NaLiY2Se4 (C2/m)

The starting structure is that of LiYS2 (R-3m), with S replaced by Se and half of the Li replaced by Na in one ordered arrangement.

How was it computed?
GPAW relaxed the cell in PBEsol, with GPAW's PBE PAW data sets, plane waves to 500 eV, Gaussian smearing of 0.02 eV. That geometry also served for the hybrid HSE06@PBE (GPAW). A copy was also relaxed with the machine-learned potential MACE-MPA-0.

Computing times, on virtual CPUs of a shared server
Method | k-points | One run
PBEsol (GPAW) | 6×6×4 | 4.2 min on 2 CPUs
HSE06@PBE (GPAW) | 4×4×2 | 4.5 min on 2 CPUs
MACE-MPA-0 | n/a | under 1 s on 1 CPU
One run is the wall time to compute the 8-atom cell from scratch, at fixed geometry with those k-points, plus any analysis of its bands, orbitals and charges, which differs between methods.

Where are the atoms?
The crystal is monoclinic (C2/m). Its primitive cell in extended XYZ format, in Å:
8
Lattice="6.732 -2.0255 0.0571 6.732 2.0255 0.0571 -1.2596 0 6.9016" pbc="T T T"
Li -0.63 0 3.451
Na 6.732 0 0.057
Se 7.948 0 2.723
Se 4.256 0 4.292
Se 0.676 0 6.016
Se 11.529 0 1
Y 9.207 0 5.264
Y 2.997 0 1.752

Na has 6 Se at 2.93 to 2.94 Å; Li has 6 Se at 2.85 to 2.88 Å; Y has 6 Se at 2.83 to 2.85 Å.

What is known of its stability?
At 0 K, PBEsol finds no imaginary vibration at the zone centre.

What does the calculation predict?
Band gap (eV): PBEsol gives 1.61, HSE06@PBE gives 2.64
Formation energy (eV/atom): PBEsol gives −1.717, MACE-MPA-0 gives −1.713
Volume per atom (Å³): PBEsol gives 23.56, MACE-MPA-0 gives 24.85
Bulk modulus (GPa): PBEsol gives 43, MACE-MPA-0 gives 38
Harmonic-mean hole mass (m_e): PBEsol gives 0.42
Shear modulus (GPa): PBEsol gives 28, MACE-MPA-0 gives 23
Debye temperature from elasticity (K): PBEsol gives 281, MACE-MPA-0 gives 257

In PBEsol the gap is indirect; the valence edge is mainly Se p; the conduction edge is mainly Y d.